Relaxed structures: Al7As4Sb3

One point defect at a time was put into Al7As4Sb3: Sb-on-As antisite (site 1 of 2); H interstitial. The perfect cell has 70 atoms. Its lattice was held, and the atoms relaxed.

Al7As4Sb3 (Imm2), relaxed in PBEsol (our DFT code):
{"group": "Imm2", "cell": {"a": 4.161, "b": 29.137, "c": 5.864}, "sites": [["Al", "2b", 0, 0.5, 0.9772], ["Al", "4d", 0, 0.0741, 0.0151], ["Al", "4d", 0, 0.2099, 0.9792], ["Al", "4d", 0, 0.3627, 0.0156], ["As", "4d", 0, 0.1394, 0.7486], ["As", "4d", 0, 0.4285, 0.7499], ["Sb", "2a", 0, 0, 0.7525], ["Sb", "4d", 0, 0.2886, 0.7515]]}

Al7As4Sb3 (Imm2), relaxed in LDA (CP2K):
{"group": "Imm2", "cell": {"a": 4.128, "b": 28.895, "c": 5.816}, "sites": [["Al", "2b", 0, 0.5, 0.9784], ["Al", "4d", 0, 0.0741, 0.0145], ["Al", "4d", 0, 0.2101, 0.9802], ["Al", "4d", 0, 0.3625, 0.015], ["As", "4d", 0, 0.1396, 0.7487], ["As", "4d", 0, 0.4285, 0.7501], ["Sb", "2a", 0, 0, 0.7523], ["Sb", "4d", 0, 0.2885, 0.7511]]}

A neutral Sb-on-As antisite (site 1 of 2) in Al7As4Sb3 (Imm2), 70-atom cell, relaxed in PBEsol (our DFT code):
70
Lattice="8.3214 0 -5.8636 4.1607 0 11.7272 -6.2411 -14.5686 -2.9318" pbc="T T T"
Al 4.137 -8.471 -5.975
Al 0.002 -12.408 -5.769
As -2.081 -12.504 -4.399
As 2.085 -12.48 -4.398
Sb 2.07 -8.421 -4.371
As 6.25 -4.062 -4.406
Al 2.084 -14.564 -3.072
Al 2.08 -6.12 -3.056
Al 6.227 -6.134 -3.079
Al 6.225 -2.141 -2.866
Al -2.081 -10.6 -2.837
Al 2.075 -10.576 -2.828
Sb 0.007 -14.552 -1.467
Sb 4.16 -14.537 -1.452
As -4.163 -10.512 -1.477
As -0.004 -10.509 -1.467
As 4.16 -10.49 -1.474
Sb 4.161 -6.156 -1.463
As 4.157 -2.088 -1.471
As 8.3 -2.059 -1.503
Sb -4.147 -14.56 -1.435
Sb 0.028 -6.177 -1.423
Al 0.018 -8.467 -0.099
Al 4.158 -8.442 -0.122
Al 4.159 -0.011 -0.134
Al 8.198 -3.995 0.007
Al -4.155 -12.401 0.098
Al -0.002 -12.405 0.094
Al 4.16 -12.386 0.087
Al -0.003 -3.997 0.095
Al 4.134 -4.002 0.087
As -2.078 -12.482 1.473
As 2.079 -12.476 1.462
As 6.237 -12.48 1.469
Sb -2.089 -8.424 1.459
Sb 2.094 -8.415 1.494
Sb 6.248 -8.424 1.461
As 2.069 -4.063 1.459
As 6.197 -4.06 1.455
Al 2.06 -14.545 2.81
Al 2.081 -6.112 2.813
Al 6.255 -6.133 2.78
Al -2.08 -10.566 3.027
Al 2.088 -10.573 3.031
Al 6.239 -10.57 3.026
Al 2.081 -2.161 3.018
Al 6.254 -2.138 2.994
Al 10.404 -2.055 3.108
Sb -0.011 -14.555 4.425
Sb 4.152 -14.552 4.399
As 0.003 -10.51 4.386
As 4.165 -10.508 4.397
Sb -0.021 -6.178 4.376
Sb 4.184 -6.176 4.377
Sb 8.292 -6.177 4.434
As 4.183 -2.059 4.364
As 8.299 -2.059 4.424
Al 0.001 -8.458 5.732
Al 4.167 -8.452 5.743
Al 4.162 0.001 5.733
Al 4.287 -3.996 5.875
Al -0.006 -12.4 5.962
Al 8.347 -3.997 5.954
Sb 2.08 -8.468 7.328
Sb 2.081 -4.081 7.318
As 6.287 -4.061 7.327
Al -2.064 -14.549 8.685
Al 2.081 -6.259 8.763
Al 6.241 -2.152 8.883
As 4.185 -2.06 10.293

A neutral Sb-on-As antisite (site 1 of 2) in Al7As4Sb3 (Imm2), 70-atom cell, relaxed in LDA (CP2K):
70
Lattice="8.2557 0 -5.8161 4.1278 0 11.6321 -6.1918 -14.4475 -2.908" pbc="T T T"
Al 4.107 -8.395 -5.921
Al 0.002 -12.307 -5.726
As -2.065 -12.4 -4.362
As 2.068 -12.378 -4.362
As 6.2 -4.033 -4.369
Sb 2.054 -8.348 -4.34
Al 2.067 -14.443 -3.04
Al 2.063 -6.074 -3.025
Al 6.179 -6.087 -3.046
Al -2.064 -10.505 -2.818
Al 2.058 -10.482 -2.81
Al 6.177 -2.123 -2.846
Sb 0.007 -14.432 -1.455
As -4.13 -10.42 -1.464
As -0.004 -10.417 -1.455
As 4.127 -10.399 -1.461
Sb 4.127 -6.108 -1.453
As 4.125 -2.069 -1.458
As 8.235 -2.042 -1.488
Sb -4.116 -14.439 -1.425
Sb 4.128 -14.416 -1.441
Sb 0.025 -6.129 -1.416
Al 0.016 -8.391 -0.094
Al 4.126 -8.368 -0.116
Al 4.126 -0.01 -0.127
Al 8.139 -3.968 0.007
Al -4.122 -12.301 0.093
Al -0.002 -12.304 0.089
Al 4.127 -12.285 0.083
Al -0.003 -3.97 0.09
Al 4.103 -3.974 0.083
Sb -2.072 -8.35 1.446
Sb 6.198 -8.35 1.447
As 2.053 -4.033 1.447
As 6.15 -4.032 1.444
As -2.062 -12.379 1.461
As 2.063 -12.373 1.451
As 6.188 -12.377 1.458
Sb 2.076 -8.342 1.478
Al 2.045 -14.425 2.793
Al 2.064 -6.066 2.794
Al 6.204 -6.086 2.765
Al -2.064 -10.473 2.999
Al 2.071 -10.479 3.003
Al 6.19 -10.476 2.998
Al 2.065 -2.142 2.989
Al 6.204 -2.12 2.967
Al 10.321 -2.039 3.076
Sb -0.02 -6.128 4.339
Sb 4.15 -6.127 4.34
As 4.15 -2.043 4.331
Sb -0.01 -14.435 4.388
Sb 4.12 -14.432 4.364
As 0.003 -10.418 4.352
As 4.132 -10.416 4.361
Sb 8.229 -6.129 4.394
As 8.235 -2.042 4.388
Al 0.001 -8.383 5.692
Al 4.133 -8.377 5.702
Al 4.13 0.001 5.693
Al 4.248 -3.968 5.827
Al -0.006 -12.299 5.909
Al 8.28 -3.97 5.903
Sb 2.064 -8.39 7.268
Sb 2.065 -4.049 7.26
As 6.235 -4.032 7.268
Al -2.048 -14.43 8.619
Al 2.065 -6.204 8.693
Al 6.192 -2.133 8.807
As 4.151 -2.043 10.209

A neutral H interstitial in Al7As4Sb3 (Imm2), 70-atom cell, relaxed in PBEsol (our DFT code):
71
Lattice="8.3214 0 -5.8636 4.1607 0 11.7272 -6.2411 -14.5686 -2.9318" pbc="T T T"
Al 4.157 -8.463 -5.974
Al 0.005 -12.428 -5.733
As -2.076 -12.497 -4.369
As 2.091 -12.494 -4.373
Sb 2.094 -8.413 -4.358
As 6.251 -4.03 -4.407
Sb 6.252 -0.004 -4.358
Al 6.215 -6.119 -3.155
Al 2.123 -6.114 -3.036
Al -2.072 -10.582 -2.819
Al 2.093 -10.58 -2.819
Al 6.251 -2.154 -2.811
As -4.149 -10.519 -1.45
As 0.012 -10.517 -1.459
Sb 4.163 -14.566 -1.42
As 4.168 -10.515 -1.446
Sb 0.038 -6.153 -1.442
Sb 4.216 -6.163 -1.427
As 4.173 -2.084 -1.448
As 8.329 -2.09 -1.444
Al -0.01 -8.453 -0.134
Al 4.165 -8.464 -0.097
Al 4.168 -0.008 -0.101
Al 8.329 -0.004 -0.104
Al -4.152 -12.419 0.118
Al 0.006 -12.409 0.118
Al 4.167 -12.415 0.125
Al -0.002 -3.991 0.092
Al 4.178 -3.988 0.109
Al 8.286 -3.915 0.204
As 2.083 -4.011 1.449
As -2.072 -12.49 1.489
As 2.086 -12.486 1.493
As 6.247 -12.496 1.494
Sb 2.057 -8.458 1.487
Sb -2.074 -8.447 1.476
Sb 6.213 -8.429 1.541
As 6.214 -4.038 1.527
Sb 2.085 -0.008 1.508
Sb 6.249 0 1.509
Al 2.415 -6.117 2.6
Al -2.078 -14.561 2.837
Al 6.295 -6.113 2.834
Al 10.409 -2.159 3.042
Al -2.078 -10.587 3.054
Al 2.094 -10.598 3.075
Al 6.248 -10.6 3.068
Al 2.095 -2.148 3.07
Al 6.244 -2.136 3.079
H 1.412 -5.961 4.064
As 0.003 -10.532 4.415
As 4.17 -10.527 4.43
Sb 8.365 -6.158 4.439
As 4.165 -2.074 4.438
As 8.336 -2.081 4.418
Sb 4.244 -6.162 4.467
Sb -0.281 -6.173 4.624
Al -0.018 -8.545 5.839
Al 4.173 -8.476 5.774
Al 8.334 -0.003 5.757
Al 0.006 -12.43 5.988
Al 4.172 -3.981 5.993
Al 8.322 -3.989 5.974
As 2.088 -4.065 7.338
As 6.255 -4.063 7.343
Sb 2.096 -8.407 7.371
Sb 6.253 -0.009 7.368
Al 2.111 -6.11 8.695
Al 6.254 -2.164 8.909
As 4.171 -2.083 10.268
Al 4.167 -0.012 11.618

A neutral H interstitial in Al7As4Sb3 (Imm2), 70-atom cell, relaxed in LDA (CP2K):
71
Lattice="8.2557 0 -5.8161 4.1278 0 11.6321 -6.1918 -14.4475 -2.908" pbc="T T T"
Al 4.127 -8.386 -5.916
Al 0.004 -12.324 -5.69
As 6.202 -4.006 -4.367
As -2.059 -12.393 -4.331
As 2.074 -12.39 -4.336
Sb 2.077 -8.34 -4.326
Sb 6.203 -0.004 -4.322
Al 6.161 -6.072 -3.11
Al 2.097 -6.068 -3.004
Al -2.056 -10.487 -2.798
Al 2.076 -10.485 -2.799
Al 6.203 -2.135 -2.794
Sb 4.132 -14.445 -1.409
As -4.115 -10.425 -1.436
As 0.011 -10.422 -1.445
As 4.137 -10.424 -1.436
Sb 0.032 -6.106 -1.43
Sb 4.17 -6.116 -1.419
As 4.141 -2.065 -1.436
As 8.264 -2.071 -1.43
Al -0.007 -8.378 -0.122
Al 4.135 -8.391 -0.093
Al 4.136 -0.008 -0.093
Al 8.264 -0.004 -0.096
Al -4.118 -12.315 0.114
Al 0.007 -12.306 0.114
Al 4.135 -12.312 0.121
Al -0.001 -3.964 0.091
Al 4.145 -3.962 0.103
Al 8.224 -3.89 0.197
As 2.07 -3.981 1.436
As -2.055 -12.387 1.478
As 2.07 -12.383 1.483
As 6.199 -12.392 1.484
Sb -2.055 -8.369 1.466
Sb 2.048 -8.384 1.469
Sb 6.166 -8.357 1.526
As 6.168 -4.012 1.512
Sb 2.07 -0.007 1.496
Sb 6.2 0 1.498
Al 2.412 -6.07 2.572
Al -2.06 -14.44 2.822
Al 6.241 -6.068 2.818
Al -2.059 -10.492 3.024
Al 2.077 -10.501 3.045
Al 6.199 -10.503 3.04
Al 2.078 -2.129 3.041
Al 6.196 -2.121 3.048
Al 10.327 -2.138 3.015
H 1.382 -5.943 3.981
As 0.004 -10.436 4.38
As 4.137 -10.434 4.395
Sb 4.21 -6.113 4.429
Sb 8.296 -6.111 4.399
As 4.133 -2.056 4.403
As 8.27 -2.064 4.385
Sb -0.282 -6.123 4.592
Al 4.139 -8.4 5.733
Al 8.268 -0.003 5.719
Al -0.018 -8.464 5.797
Al 0.006 -12.324 5.937
Al 4.139 -3.953 5.942
Al 8.257 -3.965 5.923
Sb 2.08 -8.335 7.308
As 2.072 -4.036 7.282
As 6.206 -4.034 7.285
Sb 6.203 -0.006 7.31
Al 2.092 -6.065 8.631
Al 6.205 -2.145 8.833
As 4.138 -2.065 10.188
Al 4.134 -0.011 11.532
